HfZr2Se3Te3 (P3m1)

The starting structure is that of ZrSe2 (P-3m1), with 1/2 of the Se replaced by Te and 1/3 of the Zr replaced by Hf in one ordered arrangement.

How was it computed?
VASP relaxed the cell in r2SCAN+rVV10, with PBE PAW potentials (Se, Zr_sv, Te, Hf_pv), a 450 eV cutoff, Gaussian smearing of 0.1 eV. A copy was also relaxed with rev-vdW-DF2 (VASP).

Computing times, on virtual CPUs of a shared AMD EPYC server
Method | k-points | One run
r2SCAN+rVV10 (VASP) | 10×10×2 | 3.8 min on 8 CPUs
rev-vdW-DF2 (VASP) | 10×10×2 | 2.3 min on 8 CPUs
TM (VASP) | 10×10×2 | 5.5 min on 2 CPUs
HSE06 (VASP) | 10×10×2 | 24 min on 16 CPUs
One run is the wall time to compute the 9-atom cell from scratch, at fixed geometry with those k-points, plus any analysis of its bands, orbitals and charges, which differs between methods. HSE06 (VASP) takes its exact exchange from every second k-point along each axis.

The density of states is a broadened average over interpolated bands, and can be 20% or more from the value at the Fermi level itself.

What does the calculation predict?
Formation energy (eV/atom): r2SCAN+rVV10 gives −1.294, rev-vdW-DF2 gives −1.116
Volume per atom (Å³): r2SCAN+rVV10 gives 28.14, rev-vdW-DF2 gives 27.38
Density of states at E_F (states/eV per atom): r2SCAN+rVV10 gives 0.18, rev-vdW-DF2 gives 0.27

It has no band gap in r2SCAN+rVV10, and the states at the Fermi level are mainly Zr d and Te p. It has none in HSE06 either.

Where are the atoms?
{"space_group": "P3m1 (No. 156)", "abc_angstrom": [3.86, 3.86, 19.628], "angles": [90, 90, 120], "sites": [["Se", "1b", 0.3333, 0.6667, 0.0779], ["Se", "1b", 0.3333, 0.6667, 0.4137], ["Se", "1c", 0.6667, 0.3333, 0.9242], ["Zr", "1a", 0, 0, 0.3377], ["Zr", "1a", 0, 0, 0.6677], ["Te", "1c", 0.6667, 0.3333, 0.2423], ["Te", "1c", 0.6667, 0.3333, 0.5741], ["Te", "1b", 0.3333, 0.6667, 0.7613], ["Hf", "1a", 0, 0, 0.0011]]}